Crystal record: La2Cu2GeAl (P-6m2)

La2Cu2GeAl was built from La2Cu2GeSn (P-6m2) by replacing Sn by Al.

We optimised the atoms and lattice with plane-wave r2SCAN in our DFT code, keeping the symmetry. For comparison we relaxed it with PBEsol (our DFT code).

Computing times, on virtual CPUs of a shared AMD EPYC server
Method | k-points | One run
r2SCAN (our DFT code) | 11×11×5 | 54 s on 1 CPU
PBEsol (our DFT code) | 11×11×5 | 27 s on 1 CPU
r2SCAN (our DFT code, second run) | 11×11×5 | 33 s on 1 CPU
HSE06 (our DFT code) | 9×9×4 | 47 s on 6 CPUs
HSEsol (our DFT code) | 9×9×4 | 55 s on 6 CPUs
One run is the wall time to compute the 6-atom cell from scratch, at fixed geometry with those k-points, plus any analysis of its bands, orbitals and charges, which differs between methods.

The plasma energy is the unscreened one, from the bands' slopes on the Fermi surface, which was sampled on a fine grid of its own, and not on the k-mesh. It is not the plasmon's energy, which is shifted by transitions between bands. Among metals that have been measured, Drude fits to optical data mostly come within 10% of such values for simple and noble metals. They are up to about 40% lower for transition metals and their compounds, and lower still for strongly correlated ones. The mean over directions is a root mean square, and can be far from the value in any one direction: here the values in the basal plane and along c differ by a factor of up to 2.2. The product ρλ of resistivity and mean free path follows from the Fermi surface alone, which was sampled on a fine grid of its own, and not on the k-mesh. It assumes one mean free path λ for all electrons, and gives neither ρ nor λ by itself. The smaller it is, the less resistivity a thin film's or wire's surfaces add. As a guide to real films it is rough: among metals that have been measured, fits to resistivity against thickness match it for some, and are larger for most, at times tenfold. The mean over directions is a harmonic one, and can be far from the value in any one direction: here the values in the basal plane and along c differ by a factor of up to 3.7.

The crystal is hexagonal (P-6m2). Its primitive cell in extended XYZ format, in Å:
6
Lattice="4.2971 0 0 -2.1486 3.7214 0 0 0 8.5806" pbc="T T T"
Cu 0 2.481 0
Cu 2.149 1.24 4.29
Ge 2.149 1.24 0
Al 0 2.481 4.29
La 0 0 2.058
La 0 0 6.523

Formation energy (eV/atom): r2SCAN gives −0.516, PBEsol gives −0.449
Volume per atom (Å³): r2SCAN gives 22.87, PBEsol gives 21.96
Drude plasma energy (mean over directions), in eV: r2SCAN gives 3.32, PBEsol gives 3.18
Resistivity times mean free path, ρλ (mean over directions), in 10⁻¹⁶ Ω m²: r2SCAN gives 21.4, PBEsol gives 16.8

It has no band gap in r2SCAN, and the states at the Fermi level are mainly La d and Al p. It has none in HSE06 or HSEsol either. PBEsol in the program GPAW has no result, as it didn't converge within the allowed steps.

At 0 K, PBEsol finds an imaginary vibration in a supercell of 192 atoms, which may only come from too few k-points.